Relaxed structures: MgH4O2Cl2

One point defect at a time was put into MgH4O2Cl2: H vacancy; O vacancy; Li interstitial. The perfect cell has 36 atoms. Its lattice was held, and the atoms relaxed.

A neutral H vacancy in MgH4O2Cl2 (C2/m), 36-atom cell, spin-polarized, relaxed in PBE (VASP):
35
Lattice="-2.0685 0 -7.7277 0 -8.4916 0 -6.4036 4.2458 3.8648" pbc="T T T"
H -2.492 -2.59 -7.073
H -2.496 -5.84 -7.014
Cl -3.867 -0.072 -5.911
Cl -2.978 -4.176 -5.647
H -4.441 1.623 -4.605
H -4.427 -1.601 -4.526
O -4.75 -6.278 -3.88
O -1.061 -6.239 -3.921
Mg -4.797 -4.236 -3.912
Mg -1.088 -4.207 -3.896
Mg -8.415 -4.207 -3.771
O -4.798 -2.198 -3.833
O -1.051 -2.172 -3.845
O -8.377 -2.182 -3.746
H -1.406 -6.815 -3.204
H -1.471 -1.616 -3.159
H -5.103 1.631 -3.169
H -5.172 -1.621 -3.129
Cl -2.88 -4.212 -2.156
Cl -6.533 -4.272 -2.05
Cl -5.623 0.046 -1.71
Cl -1.925 0.155 -1.692
H -3.274 -6.067 -0.943
H -3.408 -2.692 -0.695
H -7.073 -2.587 -0.738
H -7.078 2.684 -0.659
O -3.122 -6.74 -0.235
O -3.751 -2.113 0.027
O -0.059 -1.985 -0.034
Mg -3.796 -0.098 0.115
H -4.086 -2.719 0.735
Cl -5.572 0.018 1.78
Cl -4.64 -4.239 2.147
H -6.046 1.695 3.142
H -5.99 -1.617 3.242

A neutral O vacancy in MgH4O2Cl2 (C2/m), 36-atom cell, relaxed in PBE (VASP):
35
Lattice="-2.0685 0 -7.7277 0 -8.4916 0 -6.4036 4.2458 3.8648" pbc="T T T"
H -2.408 -5.808 -7.014
H -2.354 -2.571 -6.99
Cl -3.9 0.071 -5.952
Cl -2.872 -4.174 -5.56
H -4.378 -1.532 -4.544
H -4.379 1.669 -4.543
O -1.034 -6.475 -3.864
O -4.73 -6.212 -3.853
Mg -1.034 -4.489 -3.864
Mg -4.769 -4.173 -3.856
O -4.731 -2.137 -3.85
H -1.239 -2.128 -3.546
H -1.388 -7.066 -3.151
H -5.151 1.72 -3.162
H -5.111 -1.566 -3.143
Cl -6.553 -4.231 -2.156
Cl -2.781 -4.186 -2.136
Cl -1.919 0.015 -1.707
Cl -5.691 0.06 -1.727
H -3.361 -5.812 -0.72
H -7.084 -2.82 -0.712
H -3.321 -2.526 -0.701
H -7.233 2.118 -0.317
Mg 0 -8.439 0
O 0 -6.394 0
O -3.742 -1.966 -0.01
O 0 -1.985 0
Mg -3.703 0.073 -0.007
O -3.741 2.109 -0.013
H -4.094 -5.778 0.681
H -4.093 -2.577 0.681
Cl -5.6 0.072 1.697
Cl -4.573 -4.175 2.089
H -6.118 1.675 3.128
H -6.064 -1.562 3.152

A neutral Li interstitial in MgH4O2Cl2 (C2/m), 36-atom cell, relaxed in PBE (VASP):
37
Lattice="-2.0685 0 -7.7277 0 -8.4916 0 -6.4036 4.2458 3.8648" pbc="T T T"
H -2.296 -5.871 -6.971
H -2.362 -2.587 -7.032
Cl -3.785 0.018 -5.981
Cl -2.824 -4.224 -5.59
H -4.21 1.677 -4.644
H -4.325 -1.584 -4.547
H -1.744 -1.903 -4.414
O -4.66 -6.258 -3.962
Mg -8.391 -4.232 -3.88
Mg -4.645 -4.221 -3.892
O -8.36 2.234 -3.86
O -8.325 -2.21 -3.809
O -4.594 -2.185 -3.808
O -1.04 -2.218 -3.779
H -5.139 1.606 -3.373
H -1.317 -6.976 -3.161
H -5.023 -1.62 -3.125
H -1.239 -1.716 -2.937
Cl -6.381 -4.26 -2.098
Cl -2.765 -4.341 -2.033
Cl -1.855 0.018 -1.722
Cl -5.613 0.13 -1.714
Li -5.7 2.403 -0.78
H -6.953 -2.694 -0.685
H -3.284 -2.625 -0.715
H -3.248 -5.871 -0.624
O -7.352 -2.125 0.014
O -3.706 -2.038 -0.044
Mg -3.619 -0.025 0.046
O -3.85 2.104 -0.014
Mg -7.404 -0.125 0.102
H -4.04 -2.625 0.678
H -3.871 -5.871 0.839
Cl -5.453 0.01 1.767
Cl -4.508 -4.196 2.106
H -5.913 -1.617 3.209
H -5.926 1.632 3.175
